Rb2V2Br5Cl (Amm2)

Rb2V2Br5Cl was modelled from RbVBr3 (P63/mmc) by replacing 16.7% of the Br by Cl in an ordered pattern.

Structure relaxed by r2SCAN in our DFT code. Also run on that structure: the hybrid HSE06 (Quantum ESPRESSO). Relaxed separately: PBEsol (our DFT code).

Computing times, on virtual CPUs of a shared AMD EPYC server
Method | k-points | One run
r2SCAN (our DFT code) | 4×4×4 | 2.7 min on 1 CPU
PBEsol (our DFT code) | 4×4×4 | 1.7 min on 1 CPU
HSE06 (Quantum ESPRESSO) | 2×2×2 | not given
HSE03 (our DFT code) | 3×3×3 | 1.7 min on 2 CPUs
PBEsol+DMFT (w2dynamics) | 6×6×6 | not given
One run is the wall time to compute the 10-atom cell from scratch, at fixed geometry with those k-points, plus any analysis of its bands, orbitals and charges, which differs between methods. Semilocal runs correct the energies, forces and stresses of HSE03 (our DFT code) for a coarse k-mesh, and a single run's time leaves them out. DMFT's k-points and times are for primitive cells, which can have fewer atoms, and one run covers its bands and all the iterations of its loop.

The formation energy's elemental references include the Br2 molecule. Bulk Rb2V2Br5Cl was computed with parallel spins. At its relaxed geometry under PBEsol, the lower of two antiparallel starts ends about 175 meV per magnetic atom lower, so the moment, gap and stability given are not the ground state's.

The crystal is orthorhombic (Amm2). Its primitive cell in fractional coordinates:
a, b, c = 7.429, 7.385, 6.403 Å; α, β, γ = 90°, 90°, 120.2°
V 0.998 0.996 0.5021
V 0.998 0.996 0.9979
Cl 0.8484 0.6969 0.75
Br 0.1613 0.3225 0.25
Br 0.1576 0.8296 0.25
Br 0.8378 0.1664 0.75
Br 0.3285 0.1664 0.75
Br 0.672 0.8296 0.25
Rb 0.3338 0.6676 0.75
Rb 0.6646 0.3291 0.25

At 0 K, r2SCAN finds no imaginary vibration at the zone centre, though PBEsol finds almost no stiffness against one strain. Its r2SCAN energy of mixing from RbVBr3 and RbVCl3 in the P63/mmc structure is −7 meV/atom.

Band gap (eV): r2SCAN gives 1.65, HSE06 gives 3.25, PBEsol gives 0.13
Formation energy (eV/atom): r2SCAN gives −1.744, PBEsol gives −1.355
Spin moment per atom (μB): r2SCAN gives 0.60, HSE06 gives 0.60, PBEsol gives 0.60
Volume per atom (Å³): r2SCAN gives 30.36, PBEsol gives 28.83

In r2SCAN the valence edge is mainly V d; the conduction edge is mainly V d. The Bethe-Salpeter method HSE06+BSE in the program VASP has no result, as its attraction between an electron and a hole came out nearly as large as the gap, or larger. Dynamical mean-field theory (PBEsol+DMFT in w2dynamics; U = 5.8 eV and J = 0.64 eV on V d; a static U of 3 eV on Br p and 4 eV on Cl p) describes the paramagnet at 600 K. Such results depend on U and J, and a gap is typically 0.6 eV off. The paramagnet is an insulator, whose states are 88% V d just below the gap and 84% just above. It has a gap of about 2.6 eV and unscreened d moments of up to 3.0 μB.